Relaxed structures: HgZnS2

Biaxial strain was applied to HgZnS2 in the (001) plane. Positive strain is tensile. Indices refer to the conventional cell of the ordered crystal (Cm). The atoms and the rest of the lattice relaxed, so that the only stress is the imposed one.

HgZnS2 (Cm), relaxed in r2SCAN (VASP):
{"group": "Cm", "cell": {"a": 13.265, "b": 3.964, "c": 11.407, "beta": 115.41}, "sites": [["Hg", "2a", 0.1617, 0.5, 0.3255], ["Hg", "2a", 0.1678, 0.5, 0.8445], ["Hg", "2a", 0.3348, 0, 0.6696], ["S", "2a", 0.153, 0, 0.6939], ["S", "2a", 0.17, 0, 0.1881], ["S", "2a", 0.3417, 0.5, 0.5335], ["S", "2a", 0.3467, 0.5, 0.0586], ["S", "2a", 0.4918, 0, 0.3749], ["S", "2a", 0.4963, 0, 0.8943], ["Zn", "2a", 0.3385, 0, 0.1688], ["Zn", "2a", 0.4979, 0.5, 0.4923], ["Zn", "2a", 0.4997, 0.5, 0.0059]]}

HgZnS2 (Cm), -0.8% biaxial strain in the (001) plane, relaxed in r2SCAN (VASP):
{"group": "Cm", "cell": {"a": 13.16, "b": 3.933, "c": 11.508, "beta": 115.38}, "sites": [["Hg", "2a", 0.1623, 0.5, 0.3258], ["Hg", "2a", 0.1691, 0.5, 0.8449], ["Hg", "2a", 0.3356, 0, 0.6703], ["S", "2a", 0.1522, 0, 0.6937], ["S", "2a", 0.1694, 0, 0.1878], ["S", "2a", 0.3411, 0.5, 0.5334], ["S", "2a", 0.3466, 0.5, 0.0587], ["S", "2a", 0.4913, 0, 0.3747], ["S", "2a", 0.496, 0, 0.8939], ["Zn", "2a", 0.3388, 0, 0.1692], ["Zn", "2a", 0.498, 0.5, 0.4922], ["Zn", "2a", 0.4997, 0.5, 0.0055]]}

HgZnS2 (Cm), -0.8% biaxial strain in the (001) plane, relaxed in PBE (VASP):
{"group": "Cm", "cell": {"a": 13.296, "b": 3.983, "c": 11.614, "beta": 115.37}, "sites": [["Hg", "2a", 0.1633, 0.5, 0.3262], ["Hg", "2a", 0.1677, 0.5, 0.8433], ["Hg", "2a", 0.3357, 0, 0.6702], ["S", "2a", 0.1529, 0, 0.694], ["S", "2a", 0.1694, 0, 0.1888], ["S", "2a", 0.3414, 0.5, 0.5343], ["S", "2a", 0.3456, 0.5, 0.0578], ["S", "2a", 0.4917, 0, 0.3745], ["S", "2a", 0.4962, 0, 0.8941], ["Zn", "2a", 0.3387, 0, 0.1688], ["Zn", "2a", 0.498, 0.5, 0.492], ["Zn", "2a", 0.4996, 0.5, 0.0059]]}

HgZnS2 (Cm), +0.8% biaxial strain in the (001) plane, relaxed in r2SCAN (VASP):
{"group": "Cm", "cell": {"a": 13.372, "b": 3.996, "c": 11.303, "beta": 115.45}, "sites": [["Hg", "2a", 0.1659, 0.5, 0.3309], ["Hg", "2a", 0.3334, 0, 0.156], ["Hg", "2a", 0.3387, 0, 0.6746], ["S", "2a", 0.0033, 0.5, 0.105], ["S", "2a", 0.0077, 0.5, 0.625], ["S", "2a", 0.1531, 0, 0.9417], ["S", "2a", 0.1577, 0, 0.4661], ["S", "2a", 0.3293, 0.5, 0.8115], ["S", "2a", 0.3464, 0.5, 0.3059], ["Zn", "2a", 0.0003, 0, 0.9937], ["Zn", "2a", 0.0024, 0, 0.5079], ["Zn", "2a", 0.1618, 0.5, 0.8318]]}

HgZnS2 (Cm), +0.8% biaxial strain in the (001) plane, relaxed in PBE (VASP):
{"group": "Cm", "cell": {"a": 13.511, "b": 4.047, "c": 11.418, "beta": 115.45}, "sites": [["Hg", "2a", 0.1654, 0.5, 0.3308], ["Hg", "2a", 0.3343, 0, 0.1576], ["Hg", "2a", 0.3376, 0, 0.6744], ["S", "2a", 0.0031, 0.5, 0.1048], ["S", "2a", 0.0073, 0.5, 0.6251], ["S", "2a", 0.1542, 0, 0.9424], ["S", "2a", 0.1575, 0, 0.4653], ["S", "2a", 0.3296, 0.5, 0.8107], ["S", "2a", 0.3459, 0.5, 0.3056], ["Zn", "2a", 0.0007, 0, 0.9935], ["Zn", "2a", 0.0023, 0, 0.5079], ["Zn", "2a", 0.1619, 0.5, 0.8318]]}

HgZnS2 (Cm), +1.6% biaxial strain in the (001) plane, relaxed in r2SCAN (VASP):
{"group": "Cm", "cell": {"a": 13.478, "b": 4.028, "c": 11.202, "beta": 115.51}, "sites": [["Hg", "2a", 0.1666, 0.5, 0.3316], ["Hg", "2a", 0.3346, 0, 0.1563], ["Hg", "2a", 0.339, 0, 0.675], ["S", "2a", 0.003, 0.5, 0.1045], ["S", "2a", 0.0071, 0.5, 0.6247], ["S", "2a", 0.153, 0, 0.9417], ["S", "2a", 0.157, 0, 0.4658], ["S", "2a", 0.3288, 0.5, 0.8113], ["S", "2a", 0.3457, 0.5, 0.3055], ["Zn", "2a", 0.0007, 0, 0.9936], ["Zn", "2a", 0.0024, 0, 0.5079], ["Zn", "2a", 0.162, 0.5, 0.8322]]}

HgZnS2 (Cm), +1.6% biaxial strain in the (001) plane, relaxed in PBE (VASP):
{"group": "Cm", "cell": {"a": 13.618, "b": 4.079, "c": 11.32, "beta": 115.48}, "sites": [["Hg", "2a", 0.1659, 0.5, 0.3313], ["Hg", "2a", 0.3352, 0, 0.158], ["Hg", "2a", 0.3381, 0, 0.6748], ["S", "2a", 0.0027, 0.5, 0.1044], ["S", "2a", 0.0069, 0.5, 0.6249], ["S", "2a", 0.1541, 0, 0.9424], ["S", "2a", 0.1571, 0, 0.4652], ["S", "2a", 0.3292, 0.5, 0.8105], ["S", "2a", 0.3453, 0.5, 0.3054], ["Zn", "2a", 0.0008, 0, 0.9932], ["Zn", "2a", 0.0024, 0, 0.5078], ["Zn", "2a", 0.1621, 0.5, 0.8321]]}

HgZnS2 (Cm), +1.6% biaxial strain in the (001) plane, other dimensions held, relaxed in r2SCAN (VASP):
{"group": "Cm", "cell": {"a": 13.478, "b": 4.028, "c": 11.441, "beta": 115.77}, "sites": [["Hg", "2a", 0.1657, 0.5, 0.3313], ["Hg", "2a", 0.3343, 0, 0.1571], ["Hg", "2a", 0.3384, 0, 0.675], ["S", "2a", 0.0032, 0.5, 0.1049], ["S", "2a", 0.0073, 0.5, 0.6248], ["S", "2a", 0.1534, 0, 0.9417], ["S", "2a", 0.1574, 0, 0.4657], ["S", "2a", 0.3294, 0.5, 0.811], ["S", "2a", 0.3459, 0.5, 0.3057], ["Zn", "2a", 0.0008, 0, 0.9937], ["Zn", "2a", 0.0024, 0, 0.5077], ["Zn", "2a", 0.1618, 0.5, 0.8315]]}

HgZnS2 (Cm), +1.6% biaxial strain in the (001) plane, other dimensions held, relaxed in PBE (VASP):
{"group": "Cm", "cell": {"a": 13.618, "b": 4.079, "c": 11.552, "beta": 115.77}, "sites": [["Hg", "2a", 0.1654, 0.5, 0.3312], ["Hg", "2a", 0.3349, 0, 0.1584], ["Hg", "2a", 0.3376, 0, 0.6747], ["S", "2a", 0.0029, 0.5, 0.1048], ["S", "2a", 0.0071, 0.5, 0.6249], ["S", "2a", 0.1543, 0, 0.9424], ["S", "2a", 0.1574, 0, 0.4649], ["S", "2a", 0.3297, 0.5, 0.8102], ["S", "2a", 0.3455, 0.5, 0.3054], ["Zn", "2a", 0.0009, 0, 0.9935], ["Zn", "2a", 0.0025, 0, 0.5077], ["Zn", "2a", 0.1619, 0.5, 0.8317]]}
